Relaxed structures: C6H6N2OS2

Hydrostatic pressure was applied to C6H6N2OS2. The atoms and the lattice relaxed at each pressure.

C6H6N2OS2 (P21), relaxed in PBEsol+D3(BJ) (VASP):
{"group": "P2_1", "cell": {"a": 8.871, "b": 4.535, "c": 9.927, "beta": 115.63}, "sites": [["C", "2a", 0.1791, 0.1569, 0.059], ["C", "2a", 0.2155, 0.2281, 0.207], ["C", "2a", 0.2659, 0.2902, 0.988], ["C", "2a", 0.3417, 0.4357, 0.2877], ["C", "2a", 0.3913, 0.494, 0.0669], ["C", "2a", 0.4295, 0.5654, 0.2139], ["H", "2a", 0.0808, 0.9954, 0.9996], ["H", "2a", 0.2353, 0.2354, 0.8718], ["H", "2a", 0.2982, 0.4685, 0.4766], ["H", "2a", 0.459, 0.6877, 0.476], ["H", "2a", 0.4611, 0.6003, 0.0123], ["H", "2a", 0.472, 0.2266, 0.726], ["N", "2a", 0.0301, 0.7995, 0.7168], ["N", "2a", 0.3844, 0.5023, 0.4347], ["O", "2a", 0.1959, 0.4733, 0.6151], ["S", "2a", 0.1052, 0.0426, 0.2916], ["S", "2a", 0.1735, 0.7681, 0.6703]]}

C6H6N2OS2 (P21), relaxed in vdW-DF2 (VASP):
{"group": "P2_1", "cell": {"a": 9.15, "b": 4.734, "c": 10.286, "beta": 114.97}, "sites": [["C", "2a", 0.1831, 0.167, 0.0658], ["C", "2a", 0.2162, 0.2327, 0.2089], ["C", "2a", 0.2698, 0.295, 0.9982], ["C", "2a", 0.339, 0.4306, 0.2874], ["C", "2a", 0.3912, 0.49, 0.075], ["C", "2a", 0.426, 0.5568, 0.217], ["H", "2a", 0.089, 0.0158, 0.008], ["H", "2a", 0.2424, 0.2447, 0.8877], ["H", "2a", 0.2953, 0.4645, 0.4695], ["H", "2a", 0.4486, 0.6693, 0.4698], ["H", "2a", 0.4589, 0.5916, 0.0234], ["H", "2a", 0.4802, 0.2093, 0.7253], ["N", "2a", 0.0282, 0.8056, 0.7172], ["N", "2a", 0.3797, 0.493, 0.4309], ["O", "2a", 0.193, 0.483, 0.6209], ["S", "2a", 0.1044, 0.0504, 0.2895], ["S", "2a", 0.1692, 0.7707, 0.6718]]}

C6H6N2OS2 (P21), relaxed in r2SCAN+D3(BJ)-ATM (our DFT code):
{"group": "P2_1", "cell": {"a": 9.039, "b": 4.721, "c": 10.061, "beta": 116.15}, "sites": [["C", "2a", 0.1839, 0.1619, 0.064], ["C", "2a", 0.2182, 0.232, 0.2095], ["C", "2a", 0.2689, 0.2903, 0.9948], ["C", "2a", 0.3405, 0.4344, 0.2892], ["C", "2a", 0.3901, 0.4893, 0.0727], ["C", "2a", 0.4262, 0.5601, 0.2172], ["H", "2a", 0.0893, 0.0063, 0.0057], ["H", "2a", 0.24, 0.237, 0.8815], ["H", "2a", 0.2956, 0.4709, 0.4717], ["H", "2a", 0.4501, 0.6797, 0.4727], ["H", "2a", 0.4574, 0.5916, 0.0198], ["H", "2a", 0.4796, 0.2162, 0.7238], ["N", "2a", 0.0277, 0.7983, 0.7204], ["N", "2a", 0.3818, 0.5003, 0.4344], ["O", "2a", 0.1843, 0.4849, 0.6152], ["S", "2a", 0.1096, 0.0532, 0.2925], ["S", "2a", 0.1673, 0.7635, 0.6743]]}

C6H6N2OS2 (P21), relaxed in HSE06+D3(BJ) (our DFT code):
{"group": "P2_1", "cell": {"a": 8.978, "b": 4.694, "c": 10.117, "beta": 115.32}, "sites": [["C", "2a", 0.1822, 0.1661, 0.0655], ["C", "2a", 0.2171, 0.2331, 0.2099], ["C", "2a", 0.268, 0.294, 0.9964], ["C", "2a", 0.3414, 0.4309, 0.2888], ["C", "2a", 0.3904, 0.4902, 0.0733], ["C", "2a", 0.4272, 0.5575, 0.2167], ["H", "2a", 0.0862, 0.0129, 0.0079], ["H", "2a", 0.2387, 0.2424, 0.8839], ["H", "2a", 0.2975, 0.4642, 0.471], ["H", "2a", 0.4536, 0.6704, 0.472], ["H", "2a", 0.4585, 0.5931, 0.0205], ["H", "2a", 0.4773, 0.2117, 0.7252], ["N", "2a", 0.0287, 0.8, 0.7182], ["N", "2a", 0.384, 0.492, 0.4331], ["O", "2a", 0.1893, 0.4898, 0.6167], ["S", "2a", 0.1073, 0.0533, 0.2921], ["S", "2a", 0.169, 0.7683, 0.6731]]}

C6H6N2OS2 (P21), relaxed in vdW-DF (SIESTA):
{"group": "P2_1", "cell": {"a": 9.167, "b": 4.812, "c": 10.452, "beta": 115.09}, "sites": [["C", "2a", 0.1829, 0.1623, 0.0685], ["C", "2a", 0.2184, 0.2288, 0.2121], ["C", "2a", 0.2673, 0.2947, 0.9986], ["C", "2a", 0.3418, 0.4302, 0.2893], ["C", "2a", 0.3883, 0.495, 0.0737], ["C", "2a", 0.4262, 0.5611, 0.2166], ["H", "2a", 0.0876, 0.0062, 0.0114], ["H", "2a", 0.2376, 0.244, 0.8865], ["H", "2a", 0.2983, 0.4652, 0.4699], ["H", "2a", 0.453, 0.6715, 0.4698], ["H", "2a", 0.4539, 0.6028, 0.0194], ["H", "2a", 0.4793, 0.2192, 0.7269], ["N", "2a", 0.0267, 0.8069, 0.7161], ["N", "2a", 0.3861, 0.4897, 0.4331], ["O", "2a", 0.1936, 0.4776, 0.62], ["S", "2a", 0.1076, 0.0491, 0.2937], ["S", "2a", 0.1704, 0.7657, 0.6711]]}

C6H6N2OS2 (P21), at 0.5 GPa, relaxed in r2SCAN+D3(BJ) (our DFT code):
{"group": "P2_1", "cell": {"a": 8.965, "b": 4.617, "c": 9.939, "beta": 116.5}, "sites": [["C", "2a", 0.1827, 0.1559, 0.0606], ["C", "2a", 0.2175, 0.2293, 0.2079], ["C", "2a", 0.2685, 0.2866, 0.9908], ["C", "2a", 0.3406, 0.4373, 0.2883], ["C", "2a", 0.3912, 0.4901, 0.0698], ["C", "2a", 0.4276, 0.5643, 0.216], ["H", "2a", 0.0872, 0.9965, 0.0014], ["H", "2a", 0.2393, 0.2314, 0.8761], ["H", "2a", 0.2948, 0.4759, 0.4726], ["H", "2a", 0.451, 0.6905, 0.4738], ["H", "2a", 0.4593, 0.5929, 0.0163], ["H", "2a", 0.477, 0.2241, 0.7241], ["N", "2a", 0.0289, 0.7995, 0.7204], ["N", "2a", 0.3815, 0.5072, 0.4349], ["O", "2a", 0.1871, 0.4771, 0.6159], ["S", "2a", 0.1084, 0.0476, 0.2921], ["S", "2a", 0.1697, 0.7639, 0.6742]]}

C6H6N2OS2 (P21), at 0.5 GPa, relaxed in rVV10 (our DFT code):
{"group": "P2_1", "cell": {"a": 8.973, "b": 4.57, "c": 10.009, "beta": 115.69}, "sites": [["C", "2a", 0.1803, 0.1565, 0.0598], ["C", "2a", 0.2156, 0.2283, 0.2068], ["C", "2a", 0.2672, 0.2883, 0.9897], ["C", "2a", 0.3402, 0.4361, 0.2868], ["C", "2a", 0.3911, 0.4919, 0.068], ["C", "2a", 0.4282, 0.5645, 0.2141], ["H", "2a", 0.0838, 0.997, 0.0008], ["H", "2a", 0.2378, 0.2337, 0.8752], ["H", "2a", 0.2961, 0.4718, 0.4736], ["H", "2a", 0.4531, 0.6894, 0.4731], ["H", "2a", 0.4599, 0.596, 0.0141], ["H", "2a", 0.4753, 0.2244, 0.7266], ["N", "2a", 0.0291, 0.8069, 0.7158], ["N", "2a", 0.382, 0.5044, 0.4335], ["O", "2a", 0.1965, 0.4694, 0.6195], ["S", "2a", 0.1045, 0.0425, 0.291], ["S", "2a", 0.1728, 0.7691, 0.6699]]}

C6H6N2OS2 (P21), at 0.5 GPa, relaxed in vdW-DF2 (VASP):
{"group": "P2_1", "cell": {"a": 9.079, "b": 4.667, "c": 10.204, "beta": 115.39}, "sites": [["C", "2a", 0.1825, 0.1606, 0.0645], ["C", "2a", 0.2161, 0.2307, 0.2085], ["C", "2a", 0.2691, 0.2897, 0.9959], ["C", "2a", 0.3391, 0.434, 0.287], ["C", "2a", 0.3908, 0.4901, 0.0725], ["C", "2a", 0.4263, 0.5611, 0.2157], ["H", "2a", 0.0881, 0.0053, 0.0069], ["H", "2a", 0.2411, 0.2365, 0.8846], ["H", "2a", 0.2955, 0.47, 0.4705], ["H", "2a", 0.4488, 0.6812, 0.4699], ["H", "2a", 0.4584, 0.5922, 0.02], ["H", "2a", 0.4794, 0.2175, 0.7268], ["N", "2a", 0.0294, 0.8058, 0.7171], ["N", "2a", 0.3798, 0.5013, 0.4312], ["O", "2a", 0.1945, 0.4771, 0.6206], ["S", "2a", 0.1044, 0.0472, 0.2906], ["S", "2a", 0.1714, 0.7696, 0.6718]]}

C6H6N2OS2 (P21), at 0.5 GPa, relaxed in r2SCAN+D3(BJ)-ATM (our DFT code):
{"group": "P2_1", "cell": {"a": 8.978, "b": 4.639, "c": 9.97, "beta": 116.42}, "sites": [["C", "2a", 0.183, 0.157, 0.0616], ["C", "2a", 0.2175, 0.2301, 0.2083], ["C", "2a", 0.2686, 0.2872, 0.9919], ["C", "2a", 0.3404, 0.437, 0.2885], ["C", "2a", 0.3908, 0.49, 0.0706], ["C", "2a", 0.4271, 0.5638, 0.2163], ["H", "2a", 0.0879, 0.998, 0.0027], ["H", "2a", 0.2396, 0.232, 0.8776], ["H", "2a", 0.2951, 0.4742, 0.4726], ["H", "2a", 0.4505, 0.6886, 0.4735], ["H", "2a", 0.4588, 0.5928, 0.0172], ["H", "2a", 0.4779, 0.223, 0.7242], ["N", "2a", 0.0287, 0.7995, 0.7203], ["N", "2a", 0.3814, 0.506, 0.4347], ["O", "2a", 0.1867, 0.4783, 0.616], ["S", "2a", 0.1085, 0.0489, 0.2922], ["S", "2a", 0.1694, 0.7636, 0.6741]]}

C6H6N2OS2 (P21), at 0.5 GPa, relaxed in HSE06+D3(BJ) (our DFT code):
{"group": "P2_1", "cell": {"a": 8.911, "b": 4.63, "c": 9.993, "beta": 115.9}, "sites": [["C", "2a", 0.1819, 0.1594, 0.0625], ["C", "2a", 0.2169, 0.2304, 0.2084], ["C", "2a", 0.268, 0.2889, 0.9927], ["C", "2a", 0.3411, 0.4344, 0.2881], ["C", "2a", 0.3904, 0.4908, 0.0703], ["C", "2a", 0.4273, 0.5624, 0.2153], ["H", "2a", 0.0859, 0.0016, 0.0041], ["H", "2a", 0.2389, 0.2344, 0.879], ["H", "2a", 0.2968, 0.4692, 0.4723], ["H", "2a", 0.4529, 0.6823, 0.4729], ["H", "2a", 0.4588, 0.5946, 0.0169], ["H", "2a", 0.4772, 0.2212, 0.7259], ["N", "2a", 0.0289, 0.8002, 0.7178], ["N", "2a", 0.3834, 0.5, 0.4339], ["O", "2a", 0.1928, 0.4834, 0.6193], ["S", "2a", 0.1069, 0.0487, 0.2918], ["S", "2a", 0.1704, 0.768, 0.6729]]}

C6H6N2OS2 (P21), at 1 GPa, relaxed in r2SCAN+D3(BJ) (our DFT code) (doubtful: two programs disagree under rVV10):
{"group": "P2_1", "cell": {"a": 8.915, "b": 4.545, "c": 9.873, "beta": 116.47}, "sites": [["C", "2a", 0.1815, 0.1531, 0.0588], ["C", "2a", 0.2167, 0.2276, 0.207], ["C", "2a", 0.2678, 0.2859, 0.9885], ["C", "2a", 0.3405, 0.4387, 0.2878], ["C", "2a", 0.3913, 0.4919, 0.0681], ["C", "2a", 0.4283, 0.567, 0.2152], ["H", "2a", 0.0854, 0.9916, 0.9991], ["H", "2a", 0.2383, 0.2302, 0.8731], ["H", "2a", 0.2946, 0.4761, 0.4736], ["H", "2a", 0.4515, 0.6955, 0.4746], ["H", "2a", 0.4598, 0.596, 0.0141], ["H", "2a", 0.4756, 0.2288, 0.7245], ["N", "2a", 0.0296, 0.801, 0.7195], ["N", "2a", 0.3813, 0.5097, 0.4352], ["O", "2a", 0.1887, 0.47, 0.6162], ["S", "2a", 0.1071, 0.0436, 0.2919], ["S", "2a", 0.171, 0.7634, 0.6729]]}

C6H6N2OS2 (P21), at 1 GPa, relaxed in rVV10 (our DFT code) (doubtful: two programs disagree under rVV10):
{"group": "P2_1", "cell": {"a": 8.929, "b": 4.513, "c": 9.945, "beta": 115.74}, "sites": [["C", "2a", 0.1795, 0.1541, 0.058], ["C", "2a", 0.215, 0.2271, 0.2059], ["C", "2a", 0.2668, 0.2879, 0.9876], ["C", "2a", 0.3403, 0.4374, 0.2864], ["C", "2a", 0.3914, 0.4939, 0.0665], ["C", "2a", 0.4288, 0.5675, 0.2134], ["H", "2a", 0.0824, 0.9927, 0.9985], ["H", "2a", 0.2374, 0.2327, 0.8725], ["H", "2a", 0.296, 0.4706, 0.4746], ["H", "2a", 0.4532, 0.6939, 0.4742], ["H", "2a", 0.4605, 0.5991, 0.0123], ["H", "2a", 0.4742, 0.2293, 0.7269], ["N", "2a", 0.0295, 0.8072, 0.7152], ["N", "2a", 0.3815, 0.5069, 0.4337], ["O", "2a", 0.1972, 0.4627, 0.6196], ["S", "2a", 0.1036, 0.0391, 0.2907], ["S", "2a", 0.1738, 0.7681, 0.6688]]}

C6H6N2OS2 (P21), at 1 GPa, relaxed in vdW-DF2 (VASP):
{"group": "P2_1", "cell": {"a": 9.034, "b": 4.608, "c": 10.127, "beta": 115.6}, "sites": [["C", "2a", 0.1818, 0.1575, 0.0623], ["C", "2a", 0.2156, 0.2289, 0.2074], ["C", "2a", 0.2687, 0.2885, 0.9935], ["C", "2a", 0.3391, 0.4356, 0.2865], ["C", "2a", 0.3912, 0.4914, 0.071], ["C", "2a", 0.427, 0.5638, 0.2151], ["H", "2a", 0.087, 0.9998, 0.004], ["H", "2a", 0.2407, 0.2346, 0.8813], ["H", "2a", 0.2953, 0.4705, 0.4714], ["H", "2a", 0.4489, 0.6866, 0.471], ["H", "2a", 0.459, 0.5947, 0.0181], ["H", "2a", 0.4783, 0.2225, 0.7267], ["N", "2a", 0.0299, 0.8062, 0.7171], ["N", "2a", 0.3796, 0.5044, 0.4317], ["O", "2a", 0.1952, 0.4721, 0.6207], ["S", "2a", 0.104, 0.0435, 0.2904], ["S", "2a", 0.1724, 0.7694, 0.6714]]}

C6H6N2OS2 (P21), at 1 GPa, relaxed in r2SCAN+D3(BJ)-ATM (our DFT code):
{"group": "P2_1", "cell": {"a": 8.93, "b": 4.568, "c": 9.898, "beta": 116.49}, "sites": [["C", "2a", 0.1819, 0.1538, 0.0596], ["C", "2a", 0.2169, 0.2281, 0.2073], ["C", "2a", 0.2679, 0.2859, 0.9895], ["C", "2a", 0.3403, 0.4385, 0.2879], ["C", "2a", 0.3909, 0.4914, 0.0687], ["C", "2a", 0.4278, 0.5664, 0.2154], ["H", "2a", 0.0862, 0.9925, 0.0002], ["H", "2a", 0.2386, 0.2301, 0.8743], ["H", "2a", 0.2947, 0.4756, 0.4733], ["H", "2a", 0.451, 0.6944, 0.4742], ["H", "2a", 0.4592, 0.5953, 0.0148], ["H", "2a", 0.4765, 0.2278, 0.7245], ["N", "2a", 0.0295, 0.8005, 0.7198], ["N", "2a", 0.3812, 0.5092, 0.435], ["O", "2a", 0.1881, 0.4722, 0.616], ["S", "2a", 0.1075, 0.0449, 0.292], ["S", "2a", 0.1707, 0.7634, 0.6733]]}

C6H6N2OS2 (P21), at 1 GPa, relaxed in HSE06+D3(BJ) (our DFT code):
{"group": "P2_1", "cell": {"a": 8.851, "b": 4.561, "c": 9.924, "beta": 115.97}, "sites": [["C", "2a", 0.1811, 0.1558, 0.0606], ["C", "2a", 0.2164, 0.2285, 0.2075], ["C", "2a", 0.2675, 0.2875, 0.9903], ["C", "2a", 0.3411, 0.4362, 0.2873], ["C", "2a", 0.3907, 0.4925, 0.0683], ["C", "2a", 0.4279, 0.5658, 0.2142], ["H", "2a", 0.0846, 0.9953, 0.002], ["H", "2a", 0.2381, 0.232, 0.8758], ["H", "2a", 0.2966, 0.47, 0.4728], ["H", "2a", 0.4533, 0.6887, 0.4732], ["H", "2a", 0.4591, 0.5976, 0.0143], ["H", "2a", 0.476, 0.2271, 0.7268], ["N", "2a", 0.0299, 0.8006, 0.7174], ["N", "2a", 0.3833, 0.5036, 0.4338], ["O", "2a", 0.1934, 0.4771, 0.6184], ["S", "2a", 0.1062, 0.0446, 0.2917], ["S", "2a", 0.172, 0.767, 0.6722]]}

C6H6N2OS2 (P21), at 2 GPa, relaxed in r2SCAN+D3(BJ) (our DFT code):
{"group": "P2_1", "cell": {"a": 8.771, "b": 4.51, "c": 9.675, "beta": 116.46}, "sites": [["C", "2a", 0.011, 0.7769, 0.7933], ["C", "2a", 0.054, 0.5567, 0.7133], ["C", "2a", 0.1249, 0.8574, 0.9431], ["C", "2a", 0.2153, 0.4256, 0.7879], ["C", "2a", 0.2821, 0.7216, 0.0155], ["C", "2a", 0.3262, 0.5067, 0.9368], ["H", "2a", 0.0236, 0.7886, 0.4742], ["H", "2a", 0.0884, 0.0258, 0.0022], ["H", "2a", 0.1798, 0.0196, 0.4751], ["H", "2a", 0.251, 0.2568, 0.7282], ["H", "2a", 0.369, 0.7811, 0.1323], ["H", "2a", 0.4493, 0.4003, 0.9928], ["N", "2a", 0.0538, 0.9795, 0.4355], ["N", "2a", 0.3118, 0.1994, 0.2823], ["O", "2a", 0.4251, 0.0357, 0.6184], ["S", "2a", 0.1858, 0.4608, 0.294], ["S", "2a", 0.4982, 0.7373, 0.6721]]}

C6H6N2OS2 (P21), at 2 GPa, relaxed in rVV10 (our DFT code):
{"group": "P2_1", "cell": {"a": 8.789, "b": 4.484, "c": 9.803, "beta": 116.33}, "sites": [["C", "2a", 0.1794, 0.1429, 0.0555], ["C", "2a", 0.2164, 0.2219, 0.2053], ["C", "2a", 0.2642, 0.2801, 0.9819], ["C", "2a", 0.3407, 0.4416, 0.2842], ["C", "2a", 0.388, 0.4949, 0.0593], ["C", "2a", 0.4274, 0.5741, 0.2083], ["H", "2a", 0.083, 0.9746, 0.9971], ["H", "2a", 0.2335, 0.2215, 0.8652], ["H", "2a", 0.2971, 0.477, 0.4754], ["H", "2a", 0.4528, 0.7104, 0.4724], ["H", "2a", 0.4548, 0.6026, 0.0021], ["H", "2a", 0.4763, 0.2429, 0.733], ["N", "2a", 0.029, 0.806, 0.7138], ["N", "2a", 0.3824, 0.5184, 0.433], ["O", "2a", 0.2005, 0.4589, 0.6198], ["S", "2a", 0.106, 0.0349, 0.2937], ["S", "2a", 0.1762, 0.7672, 0.6682]]}

C6H6N2OS2 (P21), at 2 GPa, relaxed in PBEsol+D3(BJ) (VASP):
{"group": "P2_1", "cell": {"a": 8.661, "b": 4.377, "c": 9.597, "beta": 116.15}, "sites": [["C", "2a", 0.177, 0.1384, 0.0512], ["C", "2a", 0.2163, 0.2186, 0.204], ["C", "2a", 0.2607, 0.2801, 0.9748], ["C", "2a", 0.3419, 0.443, 0.2834], ["C", "2a", 0.3864, 0.4985, 0.0527], ["C", "2a", 0.4284, 0.5781, 0.2048], ["H", "2a", 0.0786, 0.9649, 0.9923], ["H", "2a", 0.2282, 0.2205, 0.8547], ["H", "2a", 0.2991, 0.4759, 0.4794], ["H", "2a", 0.4537, 0.6097, 0.9932], ["H", "2a", 0.4591, 0.7165, 0.4754], ["H", "2a", 0.4729, 0.2509, 0.7356], ["N", "2a", 0.0288, 0.7998, 0.7137], ["N", "2a", 0.3844, 0.521, 0.4339], ["O", "2a", 0.2009, 0.4568, 0.6158], ["S", "2a", 0.1071, 0.0302, 0.2951], ["S", "2a", 0.1769, 0.7671, 0.6679]]}

C6H6N2OS2 (P21), at 2 GPa, relaxed in vdW-DF2 (VASP):
{"group": "P2_1", "cell": {"a": 8.905, "b": 4.554, "c": 9.983, "beta": 116.05}, "sites": [["C", "2a", 0.1809, 0.149, 0.0591], ["C", "2a", 0.2158, 0.225, 0.2061], ["C", "2a", 0.2668, 0.2833, 0.9881], ["C", "2a", 0.3393, 0.439, 0.2847], ["C", "2a", 0.3893, 0.4933, 0.0651], ["C", "2a", 0.4265, 0.5699, 0.2113], ["H", "2a", 0.086, 0.9861, 0.0009], ["H", "2a", 0.238, 0.2267, 0.8744], ["H", "2a", 0.2959, 0.4741, 0.4723], ["H", "2a", 0.449, 0.6994, 0.4705], ["H", "2a", 0.456, 0.5988, 0.0102], ["H", "2a", 0.4789, 0.2341, 0.7307], ["N", "2a", 0.0298, 0.8061, 0.7151], ["N", "2a", 0.3801, 0.5128, 0.4315], ["O", "2a", 0.1988, 0.4651, 0.6217], ["S", "2a", 0.1043, 0.0388, 0.2916], ["S", "2a", 0.1747, 0.7684, 0.6698]]}

C6H6N2OS2 (P21), at 2 GPa, relaxed in r2SCAN+D3(BJ)-ATM (our DFT code):
{"group": "P2_1", "cell": {"a": 8.791, "b": 4.518, "c": 9.712, "beta": 116.54}, "sites": [["C", "2a", 0.0109, 0.7762, 0.7933], ["C", "2a", 0.0539, 0.5573, 0.7133], ["C", "2a", 0.1246, 0.8561, 0.9428], ["C", "2a", 0.2151, 0.4264, 0.7878], ["C", "2a", 0.2817, 0.7207, 0.0151], ["C", "2a", 0.3257, 0.5068, 0.9364], ["H", "2a", 0.0233, 0.7907, 0.474], ["H", "2a", 0.0881, 0.0236, 0.0019], ["H", "2a", 0.1795, 0.0202, 0.4748], ["H", "2a", 0.2507, 0.2585, 0.7281], ["H", "2a", 0.3684, 0.7798, 0.1317], ["H", "2a", 0.4487, 0.4006, 0.9923], ["N", "2a", 0.0536, 0.9809, 0.4353], ["N", "2a", 0.3115, 0.1998, 0.282], ["O", "2a", 0.4254, 0.0348, 0.6178], ["S", "2a", 0.1856, 0.4601, 0.2938], ["S", "2a", 0.4988, 0.7375, 0.6722]]}

C6H6N2OS2 (P21), at 2 GPa, relaxed in HSE06+D3(BJ) (our DFT code):
{"group": "P2_1", "cell": {"a": 8.75, "b": 4.48, "c": 9.789, "beta": 116.36}, "sites": [["C", "2a", 0.1798, 0.148, 0.0573], ["C", "2a", 0.2163, 0.2249, 0.2061], ["C", "2a", 0.2655, 0.2831, 0.9852], ["C", "2a", 0.3412, 0.4397, 0.2859], ["C", "2a", 0.3895, 0.4944, 0.0633], ["C", "2a", 0.4281, 0.5715, 0.2113], ["H", "2a", 0.0828, 0.9825, 0.9985], ["H", "2a", 0.2353, 0.2253, 0.8691], ["H", "2a", 0.2966, 0.4742, 0.4739], ["H", "2a", 0.4538, 0.7015, 0.4736], ["H", "2a", 0.4574, 0.6012, 0.0077], ["H", "2a", 0.4752, 0.2376, 0.7295], ["N", "2a", 0.0311, 0.8001, 0.7175], ["N", "2a", 0.3833, 0.5121, 0.4339], ["O", "2a", 0.1943, 0.4692, 0.617], ["S", "2a", 0.1066, 0.0394, 0.293], ["S", "2a", 0.1745, 0.7654, 0.6716]]}

C6H6N2OS2 (P21), at 2 GPa, relaxed in vdW-DF (SIESTA):
{"group": "P2_1", "cell": {"a": 8.879, "b": 4.597, "c": 10.107, "beta": 115.8}, "sites": [["C", "2a", 0.1807, 0.1436, 0.0602], ["C", "2a", 0.2183, 0.2202, 0.2082], ["C", "2a", 0.264, 0.284, 0.9862], ["C", "2a", 0.3426, 0.4386, 0.2853], ["C", "2a", 0.3857, 0.5015, 0.061], ["C", "2a", 0.4264, 0.5767, 0.2085], ["H", "2a", 0.0848, 0.9744, 0.0031], ["H", "2a", 0.2335, 0.2263, 0.8709], ["H", "2a", 0.2996, 0.4724, 0.4726], ["H", "2a", 0.4497, 0.6151, 0.0026], ["H", "2a", 0.4553, 0.701, 0.4706], ["H", "2a", 0.4786, 0.2481, 0.7351], ["N", "2a", 0.0294, 0.8064, 0.7151], ["N", "2a", 0.3877, 0.5079, 0.4331], ["O", "2a", 0.197, 0.4566, 0.6169], ["S", "2a", 0.1074, 0.0351, 0.2953], ["S", "2a", 0.1761, 0.762, 0.6678]]}
